Relaxed structures: Cr3S4

Films of Cr3S4 with (001) faces were cut to different thicknesses. Each has the bulk's composition, and bare surfaces. The in-plane lattice was held at the bulk's, and all atoms relaxed.

The (001) surface of Cr3S4 (C2/m), 5.4 Å film, spin-polarized, relaxed in PBE (Quantum ESPRESSO):
7
Lattice="3.4651 0 0 -1.7326 6.3255 0 0 0 17.8389" pbc="T T F"
S 1.733 2.653 6.77
Cr 1.733 1.104 8.231
S 0 5.197 8.334
Cr 1.733 3.559 8.919
S 0 1.921 9.505
Cr 1.733 6.015 9.608
S 1.733 4.465 11.069

The (001) surface of Cr3S4 (C2/m), 10.8 Å film, spin-polarized, relaxed in PBE (Quantum ESPRESSO):
14
Lattice="3.4651 0 0 -1.7326 6.3255 0 0 0 23.2399" pbc="T T F"
S 1.733 2.897 6.753
Cr 1.733 1.209 8.11
S 0 5.293 8.673
Cr 1.733 3.644 8.917
S 0 1.967 9.375
Cr 1.733 6.128 10.413
S 1.733 3.964 11.35
S 1.733 0.388 11.89
Cr 0 4.55 12.827
S 0 2.385 13.865
Cr 1.733 0.708 14.323
S 1.733 5.384 14.567
Cr 1.733 3.143 15.13
S 1.733 1.455 16.487

The (001) surface of Cr3S4 (C2/m), 16.2 Å film, spin-polarized, relaxed in PBE (Quantum ESPRESSO):
21
Lattice="3.4651 0 0 -1.7326 6.3255 0 0 0 28.6409" pbc="T T F"
S 1.733 2.926 6.726
Cr 1.733 1.211 8.055
S 0 5.296 8.672
Cr 1.733 3.63 8.906
S 0 1.959 9.333
Cr 1.733 6.136 10.411
S 1.733 3.948 11.337
S 1.733 0.432 11.893
Cr 0 4.562 12.804
S 0 2.544 14.206
Cr 1.733 0.793 14.32
S 1.733 5.367 14.435
Cr 1.733 3.349 15.837
S 1.733 1.154 16.748
S 0 3.963 17.304
Cr 0 1.776 18.229
S 1.733 5.952 19.307
Cr 0 4.281 19.735
S 1.733 2.615 19.969
Cr 1.733 0.375 20.586
S 0 4.985 21.915
